Relaxed structures: TiN

A uniaxial stress strained TiN along [001]. Positive strain is tensile. The atoms and the rest of the lattice relaxed, so that the only stress is the imposed one.

TiN (Fm-3m), -3% uniaxial strain along [001], relaxed in PBEsol (VASP):
{"group": "I4/mmm", "cell": {"a": 2.99, "c": 4.08}, "sites": [["N", "2b", 0, 0, 0.5], ["Ti", "2a", 0, 0, 0]]}

TiN (Fm-3m), -3% uniaxial strain along [001], relaxed in PBE (ABINIT):
{"group": "I4/mmm", "cell": {"a": 3.021, "c": 4.121}, "sites": [["N", "2b", 0, 0, 0.5], ["Ti", "2a", 0, 0, 0]]}

TiN (Fm-3m), -3% uniaxial strain along [001], relaxed in r2SCAN (VASP):
{"group": "I4/mmm", "cell": {"a": 3.015, "c": 4.113}, "sites": [["N", "2b", 0, 0, 0.5], ["Ti", "2a", 0, 0, 0]]}

TiN (Fm-3m), -1.5% uniaxial strain along [001], relaxed in PBEsol (VASP):
{"group": "I4/mmm", "cell": {"a": 2.982, "c": 4.143}, "sites": [["N", "2b", 0, 0, 0.5], ["Ti", "2a", 0, 0, 0]]}

TiN (Fm-3m), -1.5% uniaxial strain along [001], relaxed in PBE (ABINIT):
{"group": "I4/mmm", "cell": {"a": 3.012, "c": 4.185}, "sites": [["N", "2b", 0, 0, 0.5], ["Ti", "2a", 0, 0, 0]]}

TiN (Fm-3m), -1.5% uniaxial strain along [001], relaxed in r2SCAN (VASP):
{"group": "I4/mmm", "cell": {"a": 3.007, "c": 4.176}, "sites": [["N", "2b", 0, 0, 0.5], ["Ti", "2a", 0, 0, 0]]}

TiN (Fm-3m), +1.5% uniaxial strain along [001], relaxed in PBEsol (VASP):
{"group": "I4/mmm", "cell": {"a": 2.966, "c": 4.269}, "sites": [["N", "2b", 0, 0, 0.5], ["Ti", "2a", 0, 0, 0]]}

TiN (Fm-3m), +1.5% uniaxial strain along [001], relaxed in PBE (ABINIT):
{"group": "I4/mmm", "cell": {"a": 2.996, "c": 4.312}, "sites": [["N", "2b", 0, 0, 0.5], ["Ti", "2a", 0, 0, 0]]}

TiN (Fm-3m), +1.5% uniaxial strain along [001], relaxed in r2SCAN (VASP):
{"group": "I4/mmm", "cell": {"a": 2.989, "c": 4.303}, "sites": [["N", "2b", 0, 0, 0.5], ["Ti", "2a", 0, 0, 0]]}

TiN (Fm-3m), +3% uniaxial strain along [001], relaxed in PBEsol (VASP):
{"group": "I4/mmm", "cell": {"a": 2.96, "c": 4.332}, "sites": [["N", "2b", 0, 0, 0.5], ["Ti", "2a", 0, 0, 0]]}

TiN (Fm-3m), +3% uniaxial strain along [001], relaxed in PBE (ABINIT):
{"group": "I4/mmm", "cell": {"a": 2.989, "c": 4.376}, "sites": [["N", "2b", 0, 0, 0.5], ["Ti", "2a", 0, 0, 0]]}

TiN (Fm-3m), +3% uniaxial strain along [001], relaxed in r2SCAN (VASP):
{"group": "I4/mmm", "cell": {"a": 2.982, "c": 4.367}, "sites": [["N", "2b", 0, 0, 0.5], ["Ti", "2a", 0, 0, 0]]}

TiN (Fm-3m), +3% uniaxial strain along [001], other dimensions held, relaxed in PBEsol (VASP):
{"group": "I4/mmm", "cell": {"a": 2.974, "c": 4.332}, "sites": [["N", "2b", 0, 0, 0.5], ["Ti", "2a", 0, 0, 0]]}

TiN (Fm-3m), +3% uniaxial strain along [001], other dimensions held, relaxed in PBE (ABINIT):
{"group": "I4/mmm", "cell": {"a": 3.004, "c": 4.376}, "sites": [["N", "2b", 0, 0, 0.5], ["Ti", "2a", 0, 0, 0]]}

TiN (Fm-3m), +3% uniaxial strain along [001], other dimensions held, relaxed in r2SCAN (VASP):
{"group": "I4/mmm", "cell": {"a": 2.998, "c": 4.367}, "sites": [["N", "2b", 0, 0, 0.5], ["Ti", "2a", 0, 0, 0]]}
